Relaxed structures: Zr2AuZn

In Zr2AuZn, every Zn atom was replaced by Cu, Ga or Ag. Each began in the structure of Zr2AuZn, and the atoms and the lattice relaxed within its symmetry.

Zr2AuZn (Cmmm), relaxed in PBEsol (our DFT code):
{"group": "Cmmm", "cell": {"a": 5.764, "b": 8.069, "c": 3.176}, "sites": [["Au", "2c", 0, 0.5, 0.5], ["Zn", "2d", 0, 0, 0.5], ["Zr", "4e", 0.25, 0.25, 0]]}

Zr2AuZn (Cmmm), relaxed in r2SCAN+rVV10 (our DFT code):
{"group": "Cmmm", "cell": {"a": 5.763, "b": 8.078, "c": 3.229}, "sites": [["Au", "2c", 0, 0.5, 0.5], ["Zn", "2d", 0, 0, 0.5], ["Zr", "4e", 0.25, 0.25, 0]]}

Zr2AuZn (Cmmm), relaxed in MS-PBEl (VASP):
{"group": "Cmmm", "cell": {"a": 5.819, "b": 7.974, "c": 3.266}, "sites": [["Au", "2c", 0, 0.5, 0.5], ["Zn", "2d", 0, 0, 0.5], ["Zr", "4e", 0.25, 0.25, 0]]}

Zr2AuZn (Cmmm), relaxed in HSE06 (our DFT code):
{"group": "Cmmm", "cell": {"a": 5.752, "b": 8.217, "c": 3.229}, "sites": [["Au", "2c", 0, 0.5, 0.5], ["Zn", "2d", 0, 0, 0.5], ["Zr", "4e", 0.25, 0.25, 0]]}

Zr2AuZn (Cmmm), relaxed in HSE03 (our DFT code):
{"group": "Cmmm", "cell": {"a": 5.773, "b": 8.208, "c": 3.229}, "sites": [["Au", "2c", 0, 0.5, 0.5], ["Zn", "2d", 0, 0, 0.5], ["Zr", "4e", 0.25, 0.25, 0]]}

Zr2AuCu (Cmmm), unstable to distortion according to a learned potential, relaxed in PBEsol (our DFT code):
{"group": "Cmmm", "cell": {"a": 5.805, "b": 7.897, "c": 3.124}, "sites": [["Au", "2c", 0, 0.5, 0.5], ["Cu", "2d", 0, 0, 0.5], ["Zr", "4e", 0.25, 0.25, 0]]}

Zr2AuCu (Cmmm), unstable to distortion according to a learned potential, relaxed in r2SCAN+rVV10 (our DFT code):
{"group": "Cmmm", "cell": {"a": 5.728, "b": 7.887, "c": 3.232}, "sites": [["Au", "2c", 0, 0.5, 0.5], ["Cu", "2d", 0, 0, 0.5], ["Zr", "4e", 0.25, 0.25, 0]]}

Zr2AuCu (Cmmm), unstable to distortion according to a learned potential, relaxed in MS-PBEl (VASP):
{"group": "Cmmm", "cell": {"a": 5.83, "b": 7.789, "c": 3.242}, "sites": [["Au", "2c", 0, 0.5, 0.5], ["Cu", "2d", 0, 0, 0.5], ["Zr", "4e", 0.25, 0.25, 0]]}

Zr2AuCu (Cmmm), unstable to distortion according to a learned potential, relaxed in HSE06 (our DFT code):
{"group": "Cmmm", "cell": {"a": 5.784, "b": 7.777, "c": 3.312}, "sites": [["Au", "2c", 0, 0.5, 0.5], ["Cu", "2d", 0, 0, 0.5], ["Zr", "4e", 0.25, 0.25, 0]]}

Zr2AuCu (Cmmm), unstable to distortion according to a learned potential, relaxed in HSE03 (our DFT code):
{"group": "Cmmm", "cell": {"a": 5.797, "b": 7.778, "c": 3.311}, "sites": [["Au", "2c", 0, 0.5, 0.5], ["Cu", "2d", 0, 0, 0.5], ["Zr", "4e", 0.25, 0.25, 0]]}

Zr2AuGa (Cmmm), relaxed in PBEsol (our DFT code):
{"group": "Cmmm", "cell": {"a": 5.916, "b": 8.038, "c": 3.13}, "sites": [["Au", "2c", 0, 0.5, 0.5], ["Ga", "2d", 0, 0, 0.5], ["Zr", "4e", 0.25, 0.25, 0]]}

Zr2AuGa (Cmmm), relaxed in r2SCAN+rVV10 (our DFT code):
{"group": "Cmmm", "cell": {"a": 5.927, "b": 8.061, "c": 3.168}, "sites": [["Au", "2c", 0, 0.5, 0.5], ["Ga", "2d", 0, 0, 0.5], ["Zr", "4e", 0.25, 0.25, 0]]}

Zr2AuGa (Cmmm), relaxed in MS-PBEl (VASP):
{"group": "Cmmm", "cell": {"a": 5.979, "b": 8.054, "c": 3.162}, "sites": [["Au", "2c", 0, 0.5, 0.5], ["Ga", "2d", 0, 0, 0.5], ["Zr", "4e", 0.25, 0.25, 0]]}

Zr2AuGa (Cmmm), relaxed in HSE06 (our DFT code):
{"group": "Cmmm", "cell": {"a": 5.908, "b": 8.052, "c": 3.224}, "sites": [["Au", "2c", 0, 0.5, 0.5], ["Ga", "2d", 0, 0, 0.5], ["Zr", "4e", 0.25, 0.25, 0]]}

Zr2AuGa (Cmmm), relaxed in HSE03 (our DFT code):
{"group": "Cmmm", "cell": {"a": 5.925, "b": 8.058, "c": 3.217}, "sites": [["Au", "2c", 0, 0.5, 0.5], ["Ga", "2d", 0, 0, 0.5], ["Zr", "4e", 0.25, 0.25, 0]]}

Zr2AuAg (Cmmm), relaxed in PBEsol (our DFT code):
{"group": "Cmmm", "cell": {"a": 5.989, "b": 8.396, "c": 3.0}, "sites": [["Ag", "2d", 0, 0, 0.5], ["Au", "2c", 0, 0.5, 0.5], ["Zr", "4e", 0.25, 0.25, 0]]}

Zr2AuAg (Cmmm), relaxed in r2SCAN+rVV10 (our DFT code):
{"group": "Cmmm", "cell": {"a": 6.034, "b": 8.425, "c": 3.024}, "sites": [["Ag", "2d", 0, 0, 0.5], ["Au", "2c", 0, 0.5, 0.5], ["Zr", "4e", 0.25, 0.25, 0]]}

Zr2AuAg (Cmmm), relaxed in MS-PBEl (VASP):
{"group": "Cmmm", "cell": {"a": 6.121, "b": 8.322, "c": 3.043}, "sites": [["Ag", "2d", 0, 0, 0.5], ["Au", "2c", 0, 0.5, 0.5], ["Zr", "4e", 0.25, 0.25, 0]]}

Zr2AuAg (Cmmm), relaxed in HSE06 (our DFT code) (doubtful: it relaxed to a cell whose proportions differ from the given one's by over 8%):
{"group": "Cmmm", "cell": {"a": 5.853, "b": 8.215, "c": 3.28}, "sites": [["Ag", "2d", 0, 0, 0.5], ["Au", "2c", 0, 0.5, 0.5], ["Zr", "4e", 0.25, 0.25, 0]]}

Zr2AuAg (Cmmm), relaxed in HSE03 (our DFT code):
{"group": "Cmmm", "cell": {"a": 5.987, "b": 8.414, "c": 3.116}, "sites": [["Ag", "2d", 0, 0, 0.5], ["Au", "2c", 0, 0.5, 0.5], ["Zr", "4e", 0.25, 0.25, 0]]}

Zr2AuAg (Cmmm), held on the lattice of Zr2AuZn, relaxed in r2SCAN (our DFT code):
{"group": "Cmmm", "cell": {"a": 5.787, "b": 8.1, "c": 3.246}, "sites": [["Ag", "2d", 0, 0, 0.5], ["Au", "2c", 0, 0.5, 0.5], ["Zr", "4e", 0.25, 0.25, 0]]}

Zr2AuAg (Cmmm), held on the lattice of Zr2AuZn, relaxed in PBEsol (our DFT code):
{"group": "Cmmm", "cell": {"a": 5.762, "b": 8.076, "c": 3.174}, "sites": [["Ag", "2d", 0, 0, 0.5], ["Au", "2c", 0, 0.5, 0.5], ["Zr", "4e", 0.25, 0.25, 0]]}

Zr2AuAg (Cmmm), held on the lattice of Zr2AuZn, relaxed in r2SCAN+rVV10 (our DFT code):
{"group": "Cmmm", "cell": {"a": 5.763, "b": 8.078, "c": 3.229}, "sites": [["Ag", "2d", 0, 0, 0.5], ["Au", "2c", 0, 0.5, 0.5], ["Zr", "4e", 0.25, 0.25, 0]]}

Zr2AuAg (Cmmm), held on the lattice of Zr2AuZn, relaxed in MS-PBEl (VASP):
{"group": "Cmmm", "cell": {"a": 5.819, "b": 7.975, "c": 3.266}, "sites": [["Ag", "2d", 0, 0, 0.5], ["Au", "2c", 0, 0.5, 0.5], ["Zr", "4e", 0.25, 0.25, 0]]}

Zr2AuAg (Cmmm), held on the lattice of Zr2AuZn, relaxed in HSE06 (our DFT code):
{"group": "Cmmm", "cell": {"a": 5.752, "b": 8.217, "c": 3.229}, "sites": [["Ag", "2d", 0, 0, 0.5], ["Au", "2c", 0, 0.5, 0.5], ["Zr", "4e", 0.25, 0.25, 0]]}

Zr2AuAg (Cmmm), held on the lattice of Zr2AuZn, relaxed in HSE03 (our DFT code):
{"group": "Cmmm", "cell": {"a": 5.773, "b": 8.208, "c": 3.229}, "sites": [["Ag", "2d", 0, 0, 0.5], ["Au", "2c", 0, 0.5, 0.5], ["Zr", "4e", 0.25, 0.25, 0]]}
